Computed properties of Mn2TiSnO6 (R3)

Mn2TiSnO6 was derived from Mn2TiVO6 (R3; itself made from CrVO3 by substitution) by replacing V by Sn.

Method
Structure relaxed by PBE in a DFT program. Also run on that structure: the hybrid HSE06. Relaxed separately: the machine-learned potential PET-OMat-S.

Computing times, on virtual CPUs of a shared Intel Xeon (Granite Rapids) server
Method | k-points | One run
PBE | 8×8×8 | 2.7 min on 4 CPUs
HSE06 | 4×4×4 | 5.2 min on 2 CPUs
PET-OMat-S | n/a | under 1 s on 1 CPU
One run is the wall time to compute the 10-atom cell from scratch, at fixed geometry with those k-points, plus any analysis of its bands, orbitals and charges, which differs between methods.

The formation energy's elemental references include antiferromagnetic fcc Mn. Bulk Mn2TiSnO6 was computed with one antiparallel order, which can lower its symmetry. At its relaxed geometry under PBE, the parallel order ends about 60 meV per magnetic atom higher, and no other order was tried.

Structure
The crystal is trigonal (R3). Its primitive cell in POSCAR format:
Mn2TiSnO6
1.0
2.6427 1.5258 4.8225
-2.6427 1.5258 4.8225
0 -3.0515 4.8225
O Ti Sn Mn
6 1 1 2
Direct
0.449 0.7145 0.0706
0.0706 0.449 0.7145
0.7145 0.0706 0.449
0.9549 0.5456 0.2589
0.2589 0.9549 0.5456
0.5456 0.2589 0.9549
0.353 0.353 0.353
0.648 0.648 0.648
0.1432 0.1432 0.1432
0.8622 0.8622 0.8622

Ti has 6 O at 1.91 to 2.13 Å; Mn has 6 O at 2.07 to 2.37 Å; Sn has 6 O at 2.05 to 2.16 Å.

Stability
At 0 K, PET-OMat-S finds no imaginary vibration in a supercell of 80 atoms.

Properties
Property | Method and value
Band gap (eV) | PBE gives 0.80, HSE06 gives 2.76
Formation energy (eV/atom) | PBE gives −1.925
Volume per atom (Å³) | PBE gives 11.67, PET-OMat-S gives 11.94
Bulk modulus (GPa) | PET-OMat-S gives 141

In PBE the gap is indirect; the valence edge is mainly Mn d and O p.